Relaxed structures: Ni2Se

In Ni2Se, every Se atom was replaced by S or Te. Each began in the structure of Ni2Se, and the atoms and the lattice relaxed within its symmetry.

Ni2Se (Cmcm), relaxed in vdW-DF2 (VASP):
{"group": "Cmcm", "cell": {"a": 3.713, "b": 15.154, "c": 3.788}, "sites": [["Ni", "4c", 0, 0.0596, 0.75], ["Ni", "4c", 0, 0.441, 0.75], ["Se", "4c", 0, 0.1565, 0.25]]}

Ni2S (Cmcm), relaxed in r2SCAN+rVV10 (our DFT code):
{"group": "Cmcm", "cell": {"a": 3.492, "b": 13.552, "c": 3.561}, "sites": [["Ni", "4c", 0, 0.0667, 0.75], ["Ni", "4c", 0, 0.4342, 0.75], ["S", "4c", 0, 0.1578, 0.25]]}

Ni2S (Cmcm), relaxed in rVV10 (our DFT code):
{"group": "Cmcm", "cell": {"a": 3.563, "b": 13.679, "c": 3.632}, "sites": [["Ni", "4c", 0, 0.068, 0.75], ["Ni", "4c", 0, 0.433, 0.75], ["S", "4c", 0, 0.1593, 0.25]]}

Ni2S (Cmcm), relaxed in vdW-DF2 (VASP):
{"group": "Cmcm", "cell": {"a": 3.653, "b": 14.247, "c": 3.73}, "sites": [["Ni", "4c", 0, 0.0672, 0.75], ["Ni", "4c", 0, 0.4346, 0.75], ["S", "4c", 0, 0.1544, 0.25]]}

Ni2Te (Cmcm), relaxed in r2SCAN+rVV10 (our DFT code):
{"group": "Cmcm", "cell": {"a": 3.6, "b": 15.811, "c": 3.639}, "sites": [["Ni", "4c", 0, 0.0527, 0.75], ["Ni", "4c", 0, 0.4463, 0.75], ["Te", "4c", 0, 0.1594, 0.25]]}

Ni2Te (Cmcm), relaxed in vdW-DF2 (VASP):
{"group": "Cmcm", "cell": {"a": 3.83, "b": 16.494, "c": 3.895}, "sites": [["Ni", "4c", 0, 0.0515, 0.75], ["Ni", "4c", 0, 0.449, 0.75], ["Te", "4c", 0, 0.1534, 0.25]]}

Ni2Te (Cmcm), held on the lattice of Ni2Se, relaxed in r2SCAN+rVV10 (our DFT code):
{"group": "Cmcm", "cell": {"a": 3.525, "b": 14.48, "c": 3.581}, "sites": [["Ni", "4c", 0, 0.0571, 0.75], ["Ni", "4c", 0, 0.4428, 0.75], ["Te", "4c", 0, 0.1726, 0.25]]}

Ni2Te (Cmcm), held on the lattice of Ni2Se, relaxed in rVV10 (our DFT code):
{"group": "Cmcm", "cell": {"a": 3.599, "b": 14.624, "c": 3.652}, "sites": [["Ni", "4c", 0, 0.0575, 0.75], ["Ni", "4c", 0, 0.4425, 0.75], ["Te", "4c", 0, 0.1738, 0.25]]}

Ni2Te (Cmcm), held on the lattice of Ni2Se, relaxed in vdW-DF2 (VASP):
{"group": "Cmcm", "cell": {"a": 3.714, "b": 15.147, "c": 3.789}, "sites": [["Ni", "4c", 0, 0.0561, 0.75], ["Ni", "4c", 0, 0.4444, 0.75], ["Te", "4c", 0, 0.168, 0.25]]}
